Relaxed structures: Ba4Rh2AuZn

Films of Ba4Rh2AuZn with (11-20) faces were cut to different thicknesses. Each has the bulk's composition, and bare surfaces. The in-plane lattice was held at the bulk's, and all atoms relaxed.

The (11-20) surface of Ba4Rh2AuZn (P-6m2), 4.5 Å film, relaxed in r2SCAN:
16
Lattice="16.9875 0 0 0 7.8837 0 0 0 15.2529" pbc="T T F"
Au 0 4.692 5.925
Zn 8.494 0.574 6.108
Ba 6.498 4.52 6.527
Ba 10.49 4.52 6.527
Ba 1.989 0.726 6.632
Ba 14.999 0.726 6.632
Rh 8.494 2.544 7.627
Rh 0 2.721 7.627
Rh 8.494 6.486 7.626
Rh 0 6.663 7.626
Ba 1.989 4.668 8.621
Ba 14.999 4.668 8.621
Ba 6.498 0.578 8.725
Ba 10.49 0.578 8.725
Zn 8.494 4.516 9.145
Au 0 0.751 9.328

The (11-20) surface of Ba4Rh2AuZn (P-6m2), 4.5 Å film, relaxed in PBEsol:
16
Lattice="16.3511 0 0 0 7.8046 0 0 0 15.2529" pbc="T T F"
Au 0 4.651 5.926
Zn 8.176 0.554 6.104
Ba 6.211 4.458 6.542
Ba 10.14 4.458 6.542
Ba 1.962 0.744 6.664
Ba 14.389 0.744 6.664
Rh 8.176 2.506 7.626
Rh 0 2.698 7.624
Rh 8.176 6.408 7.627
Rh 0 6.6 7.629
Ba 1.962 4.646 8.588
Ba 14.389 4.646 8.588
Ba 6.211 0.555 8.711
Ba 10.14 0.555 8.711
Zn 8.176 4.457 9.148
Au 0 0.749 9.327

The (11-20) surface of Ba4Rh2AuZn (P-6m2), 4.5 Å film, relaxed in r2SCAN+rVV10:
16
Lattice="16.7145 0 0 0 7.8324 0 0 0 15.2529" pbc="T T F"
Au 0 4.661 5.929
Zn 8.357 0.565 6.107
Ba 6.37 4.483 6.513
Ba 10.344 4.483 6.513
Ba 1.981 0.736 6.611
Ba 14.733 0.736 6.611
Rh 8.357 2.522 7.627
Rh 0 2.7 7.623
Rh 8.357 6.438 7.626
Rh 0 6.616 7.63
Ba 1.981 4.653 8.641
Ba 14.733 4.653 8.641
Ba 6.37 0.567 8.74
Ba 10.344 0.567 8.74
Zn 8.357 4.481 9.145
Au 0 0.745 9.324

The (11-20) surface of Ba4Rh2AuZn (P-6m2), 6.8 Å film, relaxed in r2SCAN:
24
Lattice="16.9875 0 0 0 7.8837 0 0 0 17.5058" pbc="T T F"
Rh 0 6.39 6.293
Ba 1.894 0.625 6.428
Ba 15.093 0.625 6.428
Au 0 3.602 6.358
Ba 6.515 4.651 6.447
Ba 10.473 4.651 6.447
Zn 8.494 1.654 6.625
Rh 8.494 6.956 6.708
Ba 6.375 0.479 8.753
Ba 10.612 0.479 8.753
Rh 0 2.25 8.753
Rh 8.494 3.04 8.753
Ba 1.95 4.602 8.753
Ba 15.037 4.602 8.753
Zn 8.494 5.694 8.753
Au 0 7.262 8.753
Rh 8.494 6.956 10.798
Zn 8.494 1.654 10.881
Ba 1.894 0.625 11.078
Ba 15.093 0.625 11.078
Au 0 3.602 11.148
Ba 6.515 4.651 11.059
Ba 10.473 4.651 11.059
Rh 0 6.39 11.213

The (11-20) surface of Ba4Rh2AuZn (P-6m2), 6.8 Å film, relaxed in PBEsol:
24
Lattice="16.3511 0 0 0 7.8046 0 0 0 17.5058" pbc="T T F"
Rh 0 6.313 6.313
Au 0 3.57 6.394
Ba 1.867 0.628 6.47
Ba 14.484 0.628 6.47
Ba 6.235 4.598 6.488
Ba 10.116 4.598 6.488
Zn 8.176 1.652 6.61
Rh 8.176 6.9 6.719
Ba 6.129 0.471 8.753
Ba 10.222 0.471 8.753
Rh 0 2.188 8.753
Rh 8.176 3.02 8.753
Ba 1.911 4.56 8.753
Ba 14.44 4.56 8.753
Zn 8.176 5.628 8.753
Au 0 7.181 8.753
Rh 8.176 6.9 10.787
Zn 8.176 1.652 10.896
Ba 1.867 0.628 11.036
Ba 14.484 0.628 11.036
Ba 6.235 4.598 11.018
Ba 10.116 4.598 11.018
Au 0 3.57 11.112
Rh 0 6.313 11.193

The (11-20) surface of Ba4Rh2AuZn (P-6m2), 6.8 Å film, relaxed in r2SCAN+rVV10:
24
Lattice="16.7145 0 0 0 7.8324 0 0 0 17.5058" pbc="T T F"
Rh 0 6.332 6.306
Ba 1.894 0.625 6.431
Ba 14.82 0.625 6.431
Au 0 3.566 6.368
Ba 6.379 4.627 6.444
Ba 10.335 4.627 6.444
Zn 8.357 1.647 6.62
Rh 8.357 6.91 6.713
Ba 6.25 0.486 8.753
Ba 10.465 0.486 8.753
Rh 0 2.225 8.753
Rh 8.357 3.015 8.753
Ba 1.942 4.579 8.753
Ba 14.773 4.579 8.753
Zn 8.357 5.648 8.753
Au 0 7.224 8.753
Rh 8.357 6.91 10.793
Zn 8.357 1.647 10.886
Ba 1.894 0.625 11.075
Ba 14.82 0.625 11.075
Au 0 3.566 11.137
Ba 6.379 4.627 11.062
Ba 10.335 4.627 11.062
Rh 0 6.332 11.2

The (11-20) surface of Ba4Rh2AuZn (P-6m2), 9.0 Å film, relaxed in r2SCAN:
32
Lattice="16.9875 0 0 0 7.8837 0 0 0 19.7587" pbc="T T F"
Au 0 3.833 6.31
Ba 1.959 0.712 6.474
Ba 15.029 0.712 6.474
Ba 6.529 4.59 6.527
Ba 10.459 4.59 6.527
Zn 8.494 1.517 6.591
Rh 0 6.54 6.791
Rh 8.494 6.904 6.996
Rh 0 1.792 8.174
Rh 8.494 3.25 8.446
Ba 2.045 4.779 8.555
Ba 14.943 4.779 8.555
Ba 6.343 0.416 8.718
Ba 10.645 0.416 8.718
Zn 8.494 5.756 9.137
Au 0 7.226 9.337
Au 0 3.285 10.422
Zn 8.494 1.814 10.622
Ba 6.343 4.358 11.041
Ba 10.645 4.358 11.041
Ba 2.045 0.837 11.204
Ba 14.943 0.837 11.204
Rh 8.494 7.192 11.313
Rh 0 5.734 11.584
Rh 8.494 2.962 12.763
Rh 0 2.598 12.968
Ba 6.529 0.648 13.232
Ba 10.459 0.648 13.232
Zn 8.494 5.459 13.168
Ba 1.959 4.654 13.285
Ba 15.029 4.654 13.285
Au 0 7.774 13.449

The (11-20) surface of Ba4Rh2AuZn (P-6m2), 9.0 Å film, relaxed in PBEsol:
32
Lattice="16.3511 0 0 0 7.8046 0 0 0 19.7587" pbc="T T F"
Au 0 3.791 6.335
Ba 1.936 0.712 6.518
Ba 14.415 0.712 6.518
Zn 8.176 1.507 6.55
Ba 6.252 4.538 6.569
Ba 10.099 4.538 6.569
Rh 0 6.46 6.815
Rh 8.176 6.832 6.981
Rh 0 1.809 8.202
Rh 8.176 3.165 8.464
Ba 2 4.748 8.563
Ba 14.351 4.748 8.563
Ba 6.105 0.412 8.715
Ba 10.247 0.412 8.715
Zn 8.176 5.671 9.111
Au 0 7.18 9.331
Au 0 3.277 10.428
Zn 8.176 1.769 10.647
Ba 6.105 4.314 11.043
Ba 10.247 4.314 11.043
Ba 2 0.845 11.196
Ba 14.351 0.845 11.196
Rh 8.176 7.068 11.295
Rh 0 5.712 11.557
Rh 8.176 2.93 12.777
Rh 0 2.557 12.944
Ba 6.252 0.636 13.19
Ba 10.099 0.636 13.19
Ba 1.936 4.614 13.24
Ba 14.415 4.614 13.24
Zn 8.176 5.409 13.209
Au 0 7.693 13.424

The (11-20) surface of Ba4Rh2AuZn (P-6m2), 11.3 Å film, relaxed in r2SCAN:
40
Lattice="16.9875 0 0 0 7.8837 0 0 0 22.0116" pbc="T T F"
Au 0 4.223 6.21
Ba 1.893 1.151 6.386
Ba 15.095 1.151 6.386
Rh 0 6.954 6.457
Zn 8.494 1.17 6.595
Ba 6.541 4.168 6.557
Ba 10.447 4.168 6.557
Rh 8.494 6.536 6.955
Rh 0 2.642 8.419
Ba 1.974 5.093 8.611
Ba 15.014 5.093 8.611
Rh 8.494 2.662 8.676
Ba 6.416 0.021 8.776
Ba 10.572 0.021 8.776
Au 0 7.823 8.935
Zn 8.494 5.246 9.02
Ba 2.078 1.165 11.006
Ba 14.91 1.165 11.006
Zn 8.494 1.462 11.006
Au 0 3.609 11.006
Ba 6.314 3.916 11.006
Ba 10.674 3.916 11.006
Rh 0 6.243 11.006
Rh 8.494 6.818 11.006
Zn 8.494 5.246 12.992
Au 0 7.823 13.077
Ba 6.416 0.021 13.236
Ba 10.572 0.021 13.236
Rh 8.494 2.662 13.336
Ba 1.974 5.093 13.401
Ba 15.014 5.093 13.401
Rh 0 2.642 13.593
Rh 8.494 6.536 15.056
Zn 8.494 1.17 15.416
Ba 6.541 4.168 15.454
Ba 10.447 4.168 15.454
Ba 1.893 1.151 15.626
Ba 15.095 1.151 15.626
Rh 0 6.954 15.554
Au 0 4.223 15.802

The (11-20) surface of Ba4Rh2AuZn (P-6m2), 11.3 Å film, relaxed in PBEsol:
40
Lattice="16.3511 0 0 0 7.8046 0 0 0 22.0116" pbc="T T F"
Au 0 4.199 6.258
Ba 1.869 1.16 6.47
Ba 14.482 1.16 6.47
Rh 0 6.89 6.528
Zn 8.176 1.144 6.6
Ba 6.256 4.116 6.633
Ba 10.095 4.116 6.633
Rh 8.176 6.452 7
Rh 0 2.615 8.429
Ba 1.924 5.052 8.649
Ba 14.427 5.052 8.649
Rh 8.176 2.632 8.679
Ba 6.159 0.022 8.808
Ba 10.192 0.022 8.808
Au 0 7.755 8.989
Zn 8.176 5.179 9.068
Ba 2.056 1.147 11.006
Ba 14.295 1.147 11.006
Zn 8.176 1.485 11.006
Au 0 3.512 11.006
Ba 6.029 3.877 11.006
Ba 10.322 3.877 11.006
Rh 0 6.12 11.006
Rh 8.176 6.786 11.006
Zn 8.176 5.179 12.944
Au 0 7.755 13.023
Ba 6.159 0.022 13.204
Ba 10.192 0.022 13.204
Rh 8.176 2.632 13.332
Ba 1.924 5.052 13.363
Ba 14.427 5.052 13.363
Rh 0 2.615 13.583
Rh 8.176 6.452 15.012
Zn 8.176 1.144 15.411
Ba 6.256 4.116 15.378
Ba 10.095 4.116 15.378
Ba 1.869 1.16 15.542
Ba 14.482 1.16 15.542
Rh 0 6.89 15.484
Au 0 4.199 15.754

The (11-20) surface of Ba4Rh2AuZn (P-6m2), 11.3 Å film, relaxed in r2SCAN+rVV10:
40
Lattice="16.7145 0 0 0 7.8324 0 0 0 22.0116" pbc="T T F"
Au 0 4.183 6.228
Ba 1.892 1.146 6.398
Ba 14.823 1.146 6.398
Rh 0 6.898 6.481
Zn 8.357 1.161 6.6
Ba 6.407 4.146 6.564
Ba 10.307 4.146 6.564
Rh 8.357 6.488 6.971
Rh 0 2.623 8.438
Ba 1.966 5.062 8.624
Ba 14.748 5.062 8.624
Rh 8.357 2.639 8.686
Ba 6.288 0.027 8.788
Ba 10.426 0.027 8.788
Au 0 7.775 8.945
Zn 8.357 5.205 9.032
Ba 2.076 1.154 11.006
Ba 14.639 1.154 11.006
Zn 8.357 1.463 11.006
Au 0 3.579 11.006
Ba 6.179 3.9 11.006
Ba 10.536 3.9 11.006
Rh 0 6.2 11.006
Rh 8.357 6.775 11.006
Zn 8.357 5.205 12.98
Au 0 7.775 13.066
Ba 6.288 0.027 13.223
Ba 10.426 0.027 13.223
Rh 8.357 2.639 13.326
Ba 1.966 5.062 13.387
Ba 14.748 5.062 13.387
Rh 0 2.623 13.573
Rh 8.357 6.488 15.041
Zn 8.357 1.161 15.412
Ba 6.407 4.146 15.448
Ba 10.307 4.146 15.448
Rh 0 6.898 15.531
Ba 1.892 1.146 15.614
Ba 14.823 1.146 15.614
Au 0 4.183 15.784
